Relaxed structures: CdZnSeTe

Biaxial strain was applied to CdZnSeTe in the (10-10) plane. Positive strain is tensile. The atoms and the rest of the lattice relaxed, so that the only stress is the imposed one.

CdZnSeTe (P3m1), -1.5% biaxial strain in the (10-10) plane, relaxed in PBE (GPAW):
{"group": "Cm", "cell": {"a": 7.656, "b": 4.296, "c": 7.043, "beta": 90.11}, "sites": [["Cd", "2a", 0.1657, 0.5, 0.0118], ["Se", "2a", 0.4954, 0.5, 0.1375], ["Te", "2a", 0.1712, 0.5, 0.611], ["Zn", "2a", 0.0011, 0, 0.488]]}

CdZnSeTe (P3m1), +1.5% biaxial strain in the (10-10) plane, relaxed in PBE (GPAW):
{"group": "Cm", "cell": {"a": 7.458, "b": 4.427, "c": 7.257, "beta": 90.09}, "sites": [["Cd", "2a", 0.3327, 0, 0.0094], ["Se", "2a", 0.4958, 0.5, 0.1403], ["Te", "2a", 0.3374, 0, 0.613], ["Zn", "2a", 0.0008, 0, 0.4856]]}

CdZnSeTe (P3m1), +3% biaxial strain in the (10-10) plane, relaxed in PBE (GPAW):
{"group": "Cm", "cell": {"a": 7.37, "b": 4.492, "c": 7.365, "beta": 90.17}, "sites": [["Cd", "2a", 0.3323, 0, 0.0086], ["Se", "2a", 0.4921, 0.5, 0.1414], ["Te", "2a", 0.341, 0, 0.6137], ["Zn", "2a", 0.0013, 0, 0.4845]]}

CdZnSeTe (P3m1), +3% biaxial strain in the (10-10) plane, other dimensions held, relaxed in PBE (GPAW):
{"group": "Cm", "cell": {"a": 7.554, "b": 4.492, "c": 7.365, "beta": 90.0}, "sites": [["Cd", "2a", 0.3328, 0, 0.9898], ["Se", "2a", 0.4959, 0.5, 0.8598], ["Te", "2a", 0.3371, 0, 0.3874], ["Zn", "2a", 0.0009, 0, 0.5148]]}
